Relaxed structures: OsP2

One point defect at a time was put into OsP2: P vacancy; Os-on-P antisite; P-on-Os antisite. The perfect cell has 24 atoms. Its lattice was held, and the atoms relaxed.

OsP2 (Pnnm), relaxed in r2SCAN (VASP):
{"group": "Pnnm", "cell": {"a": 5.099, "b": 5.911, "c": 2.945}, "sites": [["Os", "2a", 0, 0, 0], ["P", "4g", 0.1628, 0.3732, 0]]}

A neutral P vacancy in OsP2 (Pnnm), 24-atom cell, relaxed in r2SCAN (VASP):
23
Lattice="-5.0988 0 -5.8896 5.0988 0 -5.8896 5.0988 -5.9106 0" pbc="T T T"
P 3.628 -4.966 -10.307
Os 2.538 -2.996 -10.307
P 1.723 -0.737 -10.307
Os -0.012 -0.013 -8.861
P 0.812 -3.726 -8.804
P 4.261 -2.18 -8.828
P 3.363 -5.181 -7.373
Os 2.547 -2.97 -7.355
P 1.707 -0.744 -7.234
Os 4.996 -5.882 -5.976
P 0.846 -3.702 -5.895
P 5.91 -3.726 -5.92
P -0.838 -2.18 -5.896
P 4.272 -2.228 -5.892
Os 5.087 -0.013 -5.863
P 3.408 -5.168 -4.417
Os 2.584 -3.049 -4.417
Os 4.996 -5.882 -2.858
P 0.846 -3.702 -2.939
P 4.272 -2.228 -2.942
P 1.707 -0.744 -1.601
P 3.363 -5.181 -1.462
Os 2.547 -2.97 -1.479

A neutral P vacancy in OsP2 (Pnnm), 24-atom cell, relaxed in PBEsol (VASP):
23
Lattice="-5.0985 0 -5.8278 5.0985 0 -5.8278 5.0985 -5.8948 0" pbc="T T T"
P 3.614 -4.95 -10.199
Os 2.54 -2.973 -10.199
P 1.723 -0.739 -10.199
Os -0.015 -0.018 -8.76
P 0.814 -3.726 -8.72
P 4.265 -2.166 -8.739
P 3.365 -5.158 -7.286
Os 2.545 -2.96 -7.275
P 1.711 -0.749 -7.16
Os 5.013 -5.869 -5.892
P 0.835 -3.705 -5.835
P 5.913 -3.726 -5.849
P -0.834 -2.166 -5.831
P 4.275 -2.217 -5.831
Os 5.084 -0.018 -5.809
P 3.393 -5.143 -4.371
Os 2.574 -3.038 -4.371
P 0.835 -3.705 -2.907
P 4.275 -2.217 -2.91
Os 5.013 -5.869 -2.849
P 1.711 -0.749 -1.582
P 3.365 -5.158 -1.456
Os 2.545 -2.96 -1.466

A neutral Os-on-P antisite in OsP2 (Pnnm), 24-atom cell, spin-polarized, relaxed in r2SCAN (VASP):
24
Lattice="-5.0988 0 -5.8896 5.0988 0 -5.8896 5.0988 -5.9106 0" pbc="T T T"
P 3.493 -5.095 -10.307
Os 2.54 -2.955 -10.307
P 1.708 -0.757 -10.307
P 0.805 -3.71 -8.832
P 4.249 -2.215 -8.835
Os 0.036 -0.007 -8.806
P 3.373 -5.148 -7.39
Os 2.537 -2.969 -7.366
P 1.737 -0.741 -7.255
P 0.825 -3.723 -5.913
P 5.904 -3.71 -5.892
P -0.85 -2.215 -5.889
P 4.271 -2.212 -5.909
Os -5.063 -0.007 -5.918
Os -0.076 -0.004 -5.929
P 3.345 -5.214 -4.417
Os 2.531 -2.971 -4.417
Os 1.855 -0.655 -4.417
P 0.825 -3.723 -2.921
P 4.271 -2.212 -2.926
Os -0.076 -0.004 -2.905
P 1.737 -0.741 -1.58
Os 2.537 -2.969 -1.469
P 3.373 -5.148 -1.444

A neutral Os-on-P antisite in OsP2 (Pnnm), 24-atom cell, spin-polarized, relaxed in PBEsol (VASP):
24
Lattice="-5.0985 0 -5.8278 5.0985 0 -5.8278 5.0985 -5.8948 0" pbc="T T T"
P 3.516 -5.086 -10.199
Os 2.532 -2.962 -10.199
P 1.707 -0.772 -10.199
P 0.795 -3.712 -8.739
P 4.245 -2.203 -8.748
Os 0.051 -0.012 -8.702
P 3.373 -5.124 -7.319
Os 2.538 -2.963 -7.29
P 1.753 -0.746 -7.125
P 0.825 -3.722 -5.854
P 4.276 -2.195 -5.852
Os -5.048 -0.012 -5.867
Os -0.094 -0.003 -5.853
P 5.894 -3.712 -5.831
P -0.853 -2.203 -5.821
P 3.324 -5.185 -4.371
Os 2.522 -2.945 -4.371
Os 1.861 -0.636 -4.371
P 0.825 -3.722 -2.888
P 4.276 -2.195 -2.89
Os -0.094 -0.003 -2.889
P 1.753 -0.746 -1.617
Os 2.538 -2.963 -1.452
P 3.373 -5.124 -1.422

A neutral P-on-Os antisite in OsP2 (Pnnm), 24-atom cell, relaxed in r2SCAN (VASP):
{"group": "C2/m", "cell": {"a": 10.198, "b": 11.779, "c": 7.806, "beta": 130.78}, "sites": [["Os", "2c", 0, 0, 0.5], ["Os", "4g", 0, 0.125, 0], ["Os", "4g", 0, 0.3755, 0], ["Os", "4h", 0, 0.2351, 0.5], ["P", "2d", 0, 0.5, 0.5], ["P", "4i", 0.2231, 0, 0.109], ["P", "4i", 0.2325, 0.5, 0.1316], ["P", "8j", 0.0974, 0.3687, 0.377], ["P", "8j", 0.1132, 0.1214, 0.3771], ["P", "8j", 0.2335, 0.2535, 0.1288]]}

A neutral P-on-Os antisite in OsP2 (Pnnm), 24-atom cell, relaxed in PBEsol (VASP):
{"group": "C2/m", "cell": {"a": 10.197, "b": 11.656, "c": 7.794, "beta": 130.86}, "sites": [["Os", "2c", 0, 0, 0.5], ["Os", "4g", 0, 0.1251, 0], ["Os", "4g", 0, 0.3751, 0], ["Os", "4h", 0, 0.2378, 0.5], ["P", "2d", 0, 0.5, 0.5], ["P", "4i", 0.2247, 0, 0.111], ["P", "4i", 0.2335, 0.5, 0.1332], ["P", "8j", 0.0984, 0.3694, 0.3737], ["P", "8j", 0.112, 0.1221, 0.3756], ["P", "8j", 0.2344, 0.2526, 0.13]]}
